Relaxed structures: LaRuAl3

Superlattices of LaRuAl3 and LaFeAl3 were built with (001) interfaces. Each has n planes of Ru and then n of Fe, and n was varied. Indices refer to the conventional cell of the ordered crystal (Pm-3m). Each stands free: its atoms and lattice relaxed, so the two kinds of layer share one in-plane lattice. The two pure crystals are given unstrained, in the same structure.

LaRuAl3 (Pm-3m), unstable to distortion according to a learned potential, relaxed in PBEsol (our DFT code):
{"group": "Pm-3m", "cell": {"a": 4.684}, "sites": [["Al", "3c", 0, 0.5, 0.5], ["La", "1a", 0, 0, 0], ["Ru", "1b", 0.5, 0.5, 0.5]]}

LaRuAl3 (Pm-3m), unstable to distortion according to a learned potential, relaxed in N12 (VASP):
{"group": "Pm-3m", "cell": {"a": 4.66}, "sites": [["Al", "3c", 0, 0.5, 0.5], ["La", "1a", 0, 0, 0], ["Ru", "1b", 0.5, 0.5, 0.5]]}

La2FeRuAl6 (P4/mmm), 1 + 1 superlattice, relaxed in PBEsol (our DFT code):
{"group": "P4/mmm", "cell": {"a": 4.617, "c": 9.216}, "sites": [["Al", "2e", 0, 0.5, 0.5], ["Al", "2f", 0, 0.5, 0], ["Al", "2h", 0.5, 0.5, 0.2427], ["Fe", "1c", 0.5, 0.5, 0], ["La", "2g", 0, 0, 0.2492], ["Ru", "1d", 0.5, 0.5, 0.5]]}

La2FeRuAl6 (P4/mmm), 1 + 1 superlattice, relaxed in N12 (VASP):
{"group": "P4/mmm", "cell": {"a": 4.599, "c": 9.176}, "sites": [["Al", "2e", 0, 0.5, 0.5], ["Al", "2f", 0, 0.5, 0], ["Al", "2h", 0.5, 0.5, 0.2423], ["Fe", "1c", 0.5, 0.5, 0], ["La", "2g", 0, 0, 0.2518], ["Ru", "1d", 0.5, 0.5, 0.5]]}

La2FeRuAl6 (P4/mmm), 2 + 2 superlattice, relaxed in r2SCAN (our DFT code):
{"group": "P4/mmm", "cell": {"a": 4.641, "c": 18.534}, "sites": [["Al", "1c", 0.5, 0.5, 0], ["Al", "1d", 0.5, 0.5, 0.5], ["Al", "2h", 0.5, 0.5, 0.2435], ["Al", "4i", 0, 0.5, 0.1238], ["Al", "4i", 0, 0.5, 0.3744], ["Fe", "2h", 0.5, 0.5, 0.1222], ["La", "1a", 0, 0, 0], ["La", "1b", 0, 0, 0.5], ["La", "2g", 0, 0, 0.2484], ["Ru", "2h", 0.5, 0.5, 0.3721]]}

La2FeRuAl6 (P4/mmm), 2 + 2 superlattice, relaxed in PBEsol (our DFT code):
{"group": "P4/mmm", "cell": {"a": 4.617, "c": 18.435}, "sites": [["Al", "1c", 0.5, 0.5, 0], ["Al", "1d", 0.5, 0.5, 0.5], ["Al", "2h", 0.5, 0.5, 0.2436], ["Al", "4i", 0, 0.5, 0.1238], ["Al", "4i", 0, 0.5, 0.3744], ["Fe", "2h", 0.5, 0.5, 0.1222], ["La", "1a", 0, 0, 0], ["La", "1b", 0, 0, 0.5], ["La", "2g", 0, 0, 0.2487], ["Ru", "2h", 0.5, 0.5, 0.3721]]}

La2FeRuAl6 (P4/mmm), 2 + 2 superlattice, relaxed in N12 (VASP):
{"group": "P4/mmm", "cell": {"a": 4.599, "c": 18.356}, "sites": [["Al", "1c", 0.5, 0.5, 0], ["Al", "1d", 0.5, 0.5, 0.5], ["Al", "2h", 0.5, 0.5, 0.2432], ["Al", "4i", 0, 0.5, 0.1242], ["Al", "4i", 0, 0.5, 0.375], ["Fe", "2h", 0.5, 0.5, 0.1221], ["La", "1a", 0, 0, 0], ["La", "1b", 0, 0, 0.5], ["La", "2g", 0, 0, 0.2504], ["Ru", "2h", 0.5, 0.5, 0.3721]]}

LaFeAl3 (Pm-3m), relaxed in PBEsol (our DFT code):
{"group": "Pm-3m", "cell": {"a": 4.539}, "sites": [["Al", "3c", 0, 0.5, 0.5], ["Fe", "1b", 0.5, 0.5, 0.5], ["La", "1a", 0, 0, 0]]}

LaFeAl3 (Pm-3m), relaxed in N12 (VASP):
{"group": "Pm-3m", "cell": {"a": 4.527}, "sites": [["Al", "3c", 0, 0.5, 0.5], ["Fe", "1b", 0.5, 0.5, 0.5], ["La", "1a", 0, 0, 0]]}
